Relaxed structures: In2SSe2

Sheets with different numbers of (100) layers were taken from layered In2SSe2, stacked as in the bulk. Indices refer to the conventional cell of the ordered crystal (C2/m). Each sheet stands free in vacuum, and its atoms and in-plane lattice relaxed.

In2SSe2 (C2/m), relaxed in rVV10 (our DFT code):
{"group": "C2/m", "cell": {"a": 20.055, "b": 4.049, "c": 6.918, "beta": 91.09}, "sites": [["In", "4i", 0.1189, 0, 0.5505], ["In", "4i", 0.1625, 0.5, 0.9946], ["S", "4i", 0.2218, 0, 0.787], ["Se", "4i", 0.0579, 0.5, 0.7176], ["Se", "4i", 0.0965, 0, 0.1816]]}

In2SSe2 (C2/m), relaxed in r2SCAN+rVV10 (our DFT code):
{"group": "C2/m", "cell": {"a": 20.125, "b": 3.968, "c": 6.795, "beta": 91.74}, "sites": [["In", "4i", 0.1191, 0, 0.556], ["In", "4i", 0.1643, 0.5, 0.999], ["S", "4i", 0.2209, 0, 0.79], ["Se", "4i", 0.0605, 0.5, 0.7233], ["Se", "4i", 0.101, 0, 0.1864]]}

In2SSe2 (C2/m), relaxed in LDA (CP2K):
{"group": "C2/m", "cell": {"a": 19.791, "b": 3.933, "c": 6.775, "beta": 92.86}, "sites": [["In", "4i", 0.1164, 0, 0.5566], ["In", "4i", 0.1624, 0.5, 0.0032], ["S", "4i", 0.2184, 0, 0.7983], ["Se", "4i", 0.0568, 0.5, 0.7224], ["Se", "4i", 0.0974, 0, 0.1858]]}

A sheet of In2SSe2 (C2/m), 1 layer, relaxed in r2SCAN+D3(BJ) (our DFT code):
10
Lattice="6.8091 0 0 0 3.964 0 0 0 20.7036" pbc="T T F"
Se 1.864 1.982 6.535
Se 5.526 0 7.353
In 3.027 0 7.719
In 0.043 1.982 8.62
S 1.494 0 9.76
S 5.511 1.982 10.943
In 0.153 0 12.084
In 3.978 1.982 12.985
Se 1.479 1.982 13.351
Se 5.141 0 14.169

A sheet of In2SSe2 (C2/m), 1 layer, relaxed in rVV10 (our DFT code):
10
Lattice="6.9119 0 0 0 4.0318 0 0 0 20.7036" pbc="T T F"
Se 1.987 2.016 6.492
Se 5.697 0 7.27
In 3.16 0 7.724
In 0.114 2.016 8.593
S 1.565 0 9.789
S 5.545 2.016 10.915
In 0.084 0 12.111
In 3.95 2.016 12.98
Se 1.414 2.016 13.434
Se 5.124 0 14.212

A sheet of In2SSe2 (C2/m), 1 layer, relaxed in r2SCAN+rVV10 (our DFT code):
10
Lattice="6.8003 0 0 0 3.958 0 0 0 20.7036" pbc="T T F"
Se 1.882 1.979 6.544
Se 5.539 0 7.348
In 3.043 0 7.734
In 0.06 1.979 8.621
S 1.506 0 9.774
S 5.49 1.979 10.93
In 0.135 0 12.083
In 3.953 1.979 12.97
Se 1.457 1.979 13.356
Se 5.114 0 14.16

A sheet of In2SSe2 (C2/m), 1 layer, relaxed in LDA (CP2K):
10
Lattice="6.7621 0 0 0 3.9172 0 0 0 20.7036" pbc="T T F"
Se 1.818 1.959 6.546
Se 5.477 0 7.337
In 2.993 0 7.733
In 0.021 1.959 8.621
S 1.452 0 9.747
S 5.504 1.959 10.957
In 0.174 0 12.083
In 3.964 1.959 12.971
Se 1.479 1.959 13.367
Se 5.138 0 14.157

A sheet of In2SSe2 (C2/m), 2 layers, relaxed in r2SCAN+D3(BJ) (our DFT code):
20
Lattice="6.7982 0 0 0 3.9663 0 0 0 30.7283" pbc="T T F"
Se 1.923 1.983 6.493
Se 5.581 0 7.31
In 3.084 0 7.677
In 0.104 1.983 8.579
S 1.553 0 9.721
S 5.544 1.983 10.896
In 0.197 0 12.034
In 4.017 1.983 12.944
Se 1.516 1.983 13.298
Se 5.18 0 14.127
Se 2.01 0 16.601
Se 5.674 1.983 17.43
In 3.172 1.983 17.784
In 0.194 0 18.695
S 1.645 1.983 19.832
S 5.636 0 21.007
In 0.287 1.983 22.149
In 4.106 0 23.051
Se 1.609 0 23.418
Se 5.266 1.983 24.235

A sheet of In2SSe2 (C2/m), 2 layers, relaxed in rVV10 (our DFT code):
20
Lattice="6.9045 0 0 0 4.0415 0 0 0 30.7283" pbc="T T F"
Se 2.149 2.021 6.57
Se 5.835 0 7.314
In 3.306 0 7.814
In 0.254 2.021 8.636
S 1.685 0 9.862
S 5.585 2.021 10.91
In 0.113 0 12.131
In 3.965 2.021 12.96
Se 1.429 2.021 13.457
Se 5.129 0 14.205
Se 2.173 0 16.524
Se 5.873 2.021 17.271
In 3.337 2.021 17.768
In 0.284 0 18.597
S 1.717 2.021 19.818
S 5.616 0 20.866
In 0.143 2.021 22.092
In 3.996 0 22.914
Se 1.466 0 23.414
Se 5.153 2.021 24.158

A sheet of In2SSe2 (C2/m), 2 layers, relaxed in r2SCAN+rVV10 (our DFT code):
20
Lattice="6.7937 0 0 0 3.9638 0 0 0 30.7283" pbc="T T F"
Se 1.899 1.982 6.546
Se 5.548 0 7.34
In 3.054 0 7.737
In 0.07 1.982 8.615
S 1.51 0 9.773
S 5.462 1.982 10.911
In 0.114 0 12.063
In 3.924 1.982 12.955
Se 1.426 1.982 13.338
Se 5.089 0 14.142
Se 2.096 0 16.586
Se 5.759 1.982 17.391
In 3.26 1.982 17.774
In 0.277 0 18.665
S 1.722 1.982 19.818
S 5.674 0 20.955
In 0.321 1.982 22.114
In 4.13 0 22.991
Se 1.637 0 23.388
Se 5.286 1.982 24.183

A sheet of In2SSe2 (C2/m), 2 layers, relaxed in LDA (CP2K):
20
Lattice="6.7643 0 0 0 3.924 0 0 0 30.7283" pbc="T T F"
Se 1.726 1.962 6.633
Se 5.383 0 7.418
In 2.899 0 7.817
In 6.688 1.962 8.701
S 1.353 0 9.827
S 5.404 1.962 11.037
In 0.072 0 12.16
In 3.86 1.962 13.049
Se 1.371 1.962 13.449
Se 5.035 0 14.239
Se 2.118 0 16.489
Se 5.783 1.962 17.28
In 3.293 1.962 17.679
In 0.317 0 18.568
S 1.749 1.962 19.692
S 5.8 0 20.901
In 0.466 1.962 22.027
In 4.255 0 22.911
Se 1.77 0 23.31
Se 5.427 1.962 24.096
